Relaxed structures: Mg5S4Te

Biaxial strain was applied to Mg5S4Te in the (001) plane. Positive strain is tensile. Indices refer to the conventional cell of the ordered crystal (I-4m2). The atoms and the rest of the lattice relaxed, so that the only stress is the imposed one.

Mg5S4Te (I-4m2), relaxed in HSE06 (our DFT code):
{"group": "I-4m2", "cell": {"a": 4.137, "c": 28.77}, "sites": [["Mg", "2a", 0, 0, 0], ["Mg", "4e", 0, 0, 0.188], ["Mg", "4e", 0, 0, 0.4065], ["S", "4f", 0, 0.5, 0.0468], ["S", "4f", 0, 0.5, 0.6405], ["Te", "2c", 0, 0.5, 0.25]]}

Mg5S4Te (I-4m2), relaxed in mBEEF (VASP):
{"group": "I-4m2", "cell": {"a": 4.124, "c": 28.779}, "sites": [["Mg", "2a", 0, 0, 0], ["Mg", "4e", 0, 0, 0.1882], ["Mg", "4e", 0, 0, 0.4064], ["S", "4f", 0, 0.5, 0.0468], ["S", "4f", 0, 0.5, 0.6406], ["Te", "2c", 0, 0.5, 0.25]]}

Mg5S4Te (I-4m2), relaxed in LDA (SIESTA):
{"group": "I-4m2", "cell": {"a": 4.136, "c": 28.32}, "sites": [["Mg", "2a", 0, 0, 0], ["Mg", "4e", 0, 0, 0.1879], ["Mg", "4e", 0, 0, 0.4067], ["S", "4f", 0, 0.5, 0.0467], ["S", "4f", 0, 0.5, 0.6402], ["Te", "2c", 0, 0.5, 0.25]]}

Mg5S4Te (I-4m2), +0.75% biaxial strain in the (001) plane, relaxed in HSE06 (our DFT code):
{"group": "I-4m2", "cell": {"a": 4.167, "c": 28.45}, "sites": [["Mg", "2a", 0, 0, 0], ["Mg", "4e", 0, 0, 0.1877], ["Mg", "4e", 0, 0, 0.4067], ["S", "4f", 0, 0.5, 0.0467], ["S", "4f", 0, 0.5, 0.6402], ["Te", "2c", 0, 0.5, 0.25]]}

Mg5S4Te (I-4m2), +0.75% biaxial strain in the (001) plane, relaxed in PBEsol (our DFT code):
{"group": "I-4m2", "cell": {"a": 4.166, "c": 28.227}, "sites": [["Mg", "2a", 0, 0, 0], ["Mg", "4e", 0, 0, 0.1875], ["Mg", "4e", 0, 0, 0.4069], ["S", "4f", 0, 0.5, 0.0466], ["S", "4f", 0, 0.5, 0.64], ["Te", "2c", 0, 0.5, 0.25]]}

Mg5S4Te (I-4m2), +0.75% biaxial strain in the (001) plane, relaxed in r2SCAN (our DFT code):
{"group": "I-4m2", "cell": {"a": 4.172, "c": 28.385}, "sites": [["Mg", "2a", 0, 0, 0], ["Mg", "4e", 0, 0, 0.1876], ["Mg", "4e", 0, 0, 0.4068], ["S", "4f", 0, 0.5, 0.0466], ["S", "4f", 0, 0.5, 0.6401], ["Te", "2c", 0, 0.5, 0.25]]}

Mg5S4Te (I-4m2), +0.75% biaxial strain in the (001) plane, relaxed in mBEEF (VASP):
{"group": "I-4m2", "cell": {"a": 4.156, "c": 28.465}, "sites": [["Mg", "2a", 0, 0, 0], ["Mg", "4e", 0, 0, 0.1879], ["Mg", "4e", 0, 0, 0.4066], ["S", "4f", 0, 0.5, 0.0467], ["S", "4f", 0, 0.5, 0.6403], ["Te", "2c", 0, 0.5, 0.25]]}

Mg5S4Te (I-4m2), +0.75% biaxial strain in the (001) plane, relaxed in LDA (SIESTA):
{"group": "I-4m2", "cell": {"a": 4.167, "c": 27.927}, "sites": [["Mg", "2a", 0, 0, 0], ["Mg", "4e", 0, 0, 0.1875], ["Mg", "4e", 0, 0, 0.4071], ["S", "4f", 0, 0.5, 0.0465], ["S", "4f", 0, 0.5, 0.6398], ["Te", "2c", 0, 0.5, 0.25]]}

Mg5S4Te (I-4m2), +1.5% biaxial strain in the (001) plane, relaxed in HSE06 (our DFT code):
{"group": "I-4m2", "cell": {"a": 4.198, "c": 28.11}, "sites": [["Mg", "2a", 0, 0, 0], ["Mg", "4e", 0, 0, 0.1874], ["Mg", "4e", 0, 0, 0.4069], ["S", "4f", 0, 0.5, 0.0466], ["S", "4f", 0, 0.5, 0.6399], ["Te", "2c", 0, 0.5, 0.25]]}

Mg5S4Te (I-4m2), +1.5% biaxial strain in the (001) plane, relaxed in PBEsol (our DFT code):
{"group": "I-4m2", "cell": {"a": 4.197, "c": 27.859}, "sites": [["Mg", "2a", 0, 0, 0], ["Mg", "4e", 0, 0, 0.1871], ["Mg", "4e", 0, 0, 0.4071], ["S", "4f", 0, 0.5, 0.0465], ["S", "4f", 0, 0.5, 0.6396], ["Te", "2c", 0, 0.5, 0.25]]}

Mg5S4Te (I-4m2), +1.5% biaxial strain in the (001) plane, relaxed in r2SCAN (our DFT code):
{"group": "I-4m2", "cell": {"a": 4.203, "c": 28.041}, "sites": [["Mg", "2a", 0, 0, 0], ["Mg", "4e", 0, 0, 0.1873], ["Mg", "4e", 0, 0, 0.407], ["S", "4f", 0, 0.5, 0.0465], ["S", "4f", 0, 0.5, 0.6398], ["Te", "2c", 0, 0.5, 0.25]]}

Mg5S4Te (I-4m2), +1.5% biaxial strain in the (001) plane, relaxed in mBEEF (VASP):
{"group": "I-4m2", "cell": {"a": 4.186, "c": 28.147}, "sites": [["Mg", "2a", 0, 0, 0], ["Mg", "4e", 0, 0, 0.1876], ["Mg", "4e", 0, 0, 0.4068], ["S", "4f", 0, 0.5, 0.0466], ["S", "4f", 0, 0.5, 0.6401], ["Te", "2c", 0, 0.5, 0.25]]}

Mg5S4Te (I-4m2), +1.5% biaxial strain in the (001) plane, relaxed in LDA (SIESTA):
{"group": "I-4m2", "cell": {"a": 4.198, "c": 27.512}, "sites": [["Mg", "2a", 0, 0, 0], ["Mg", "4e", 0, 0, 0.1871], ["Mg", "4e", 0, 0, 0.4074], ["S", "4f", 0, 0.5, 0.0463], ["S", "4f", 0, 0.5, 0.6393], ["Te", "2c", 0, 0.5, 0.25]]}

Mg5S4Te (I-4m2), +2.25% biaxial strain in the (001) plane, relaxed in HSE06 (our DFT code):
{"group": "I-4m2", "cell": {"a": 4.229, "c": 27.758}, "sites": [["Mg", "2a", 0, 0, 0], ["Mg", "4e", 0, 0, 0.1871], ["Mg", "4e", 0, 0, 0.4071], ["S", "4f", 0, 0.5, 0.0465], ["S", "4f", 0, 0.5, 0.6396], ["Te", "2c", 0, 0.5, 0.25]]}

Mg5S4Te (I-4m2), +2.25% biaxial strain in the (001) plane, relaxed in PBEsol (our DFT code):
{"group": "I-4m2", "cell": {"a": 4.228, "c": 27.475}, "sites": [["Mg", "2a", 0, 0, 0], ["Mg", "4e", 0, 0, 0.1867], ["Mg", "4e", 0, 0, 0.4074], ["S", "4f", 0, 0.5, 0.0463], ["S", "4f", 0, 0.5, 0.6392], ["Te", "2c", 0, 0.5, 0.25]]}

Mg5S4Te (I-4m2), +2.25% biaxial strain in the (001) plane, relaxed in r2SCAN (our DFT code):
{"group": "I-4m2", "cell": {"a": 4.234, "c": 27.684}, "sites": [["Mg", "2a", 0, 0, 0], ["Mg", "4e", 0, 0, 0.187], ["Mg", "4e", 0, 0, 0.4072], ["S", "4f", 0, 0.5, 0.0464], ["S", "4f", 0, 0.5, 0.6394], ["Te", "2c", 0, 0.5, 0.25]]}

Mg5S4Te (I-4m2), +2.25% biaxial strain in the (001) plane, relaxed in mBEEF (VASP):
{"group": "I-4m2", "cell": {"a": 4.217, "c": 27.818}, "sites": [["Mg", "2a", 0, 0, 0], ["Mg", "4e", 0, 0, 0.1873], ["Mg", "4e", 0, 0, 0.407], ["S", "4f", 0, 0.5, 0.0465], ["S", "4f", 0, 0.5, 0.6398], ["Te", "2c", 0, 0.5, 0.25]]}

Mg5S4Te (I-4m2), +2.25% biaxial strain in the (001) plane, relaxed in HISS (our DFT code):
{"group": "I-4m2", "cell": {"a": 4.22, "c": 27.66}, "sites": [["Mg", "2a", 0, 0, 0], ["Mg", "4e", 0, 0, 0.187], ["Mg", "4e", 0, 0, 0.4072], ["S", "4f", 0, 0.5, 0.0464], ["S", "4f", 0, 0.5, 0.6395], ["Te", "2c", 0, 0.5, 0.25]]}

Mg5S4Te (I-4m2), +2.25% biaxial strain in the (001) plane, relaxed in LDA (SIESTA):
{"group": "I-4m2", "cell": {"a": 4.229, "c": 27.074}, "sites": [["Mg", "2a", 0, 0, 0], ["Mg", "4e", 0, 0, 0.1866], ["Mg", "4e", 0, 0, 0.4078], ["S", "4f", 0, 0.5, 0.0461], ["S", "4f", 0, 0.5, 0.6388], ["Te", "2c", 0, 0.5, 0.25]]}

Mg5S4Te (I-4m2), +2.25% biaxial strain in the (001) plane, other dimensions held, relaxed in HSE06 (our DFT code):
{"group": "I-4m2", "cell": {"a": 4.229, "c": 28.782}, "sites": [["Mg", "2a", 0, 0, 0], ["Mg", "4e", 0, 0, 0.1878], ["Mg", "4e", 0, 0, 0.4067], ["S", "4f", 0, 0.5, 0.0467], ["S", "4f", 0, 0.5, 0.6402], ["Te", "2c", 0, 0.5, 0.25]]}

Mg5S4Te (I-4m2), +2.25% biaxial strain in the (001) plane, other dimensions held, relaxed in PBEsol (our DFT code):
{"group": "I-4m2", "cell": {"a": 4.228, "c": 28.58}, "sites": [["Mg", "2a", 0, 0, 0], ["Mg", "4e", 0, 0, 0.1876], ["Mg", "4e", 0, 0, 0.4069], ["S", "4f", 0, 0.5, 0.0466], ["S", "4f", 0, 0.5, 0.64], ["Te", "2c", 0, 0.5, 0.25]]}

Mg5S4Te (I-4m2), +2.25% biaxial strain in the (001) plane, other dimensions held, relaxed in r2SCAN (our DFT code):
{"group": "I-4m2", "cell": {"a": 4.234, "c": 28.718}, "sites": [["Mg", "2a", 0, 0, 0], ["Mg", "4e", 0, 0, 0.1878], ["Mg", "4e", 0, 0, 0.4068], ["S", "4f", 0, 0.5, 0.0466], ["S", "4f", 0, 0.5, 0.6401], ["Te", "2c", 0, 0.5, 0.25]]}

Mg5S4Te (I-4m2), +2.25% biaxial strain in the (001) plane, other dimensions held, relaxed in mBEEF (VASP):
{"group": "I-4m2", "cell": {"a": 4.217, "c": 28.765}, "sites": [["Mg", "2a", 0, 0, 0], ["Mg", "4e", 0, 0, 0.188], ["Mg", "4e", 0, 0, 0.4066], ["S", "4f", 0, 0.5, 0.0467], ["S", "4f", 0, 0.5, 0.6403], ["Te", "2c", 0, 0.5, 0.25]]}

Mg5S4Te (I-4m2), +2.25% biaxial strain in the (001) plane, other dimensions held, relaxed in LDA (SIESTA):
{"group": "I-4m2", "cell": {"a": 4.229, "c": 28.318}, "sites": [["Mg", "2a", 0, 0, 0], ["Mg", "4e", 0, 0, 0.1877], ["Mg", "4e", 0, 0, 0.407], ["S", "4f", 0, 0.5, 0.0465], ["S", "4f", 0, 0.5, 0.6399], ["Te", "2c", 0, 0.5, 0.25]]}
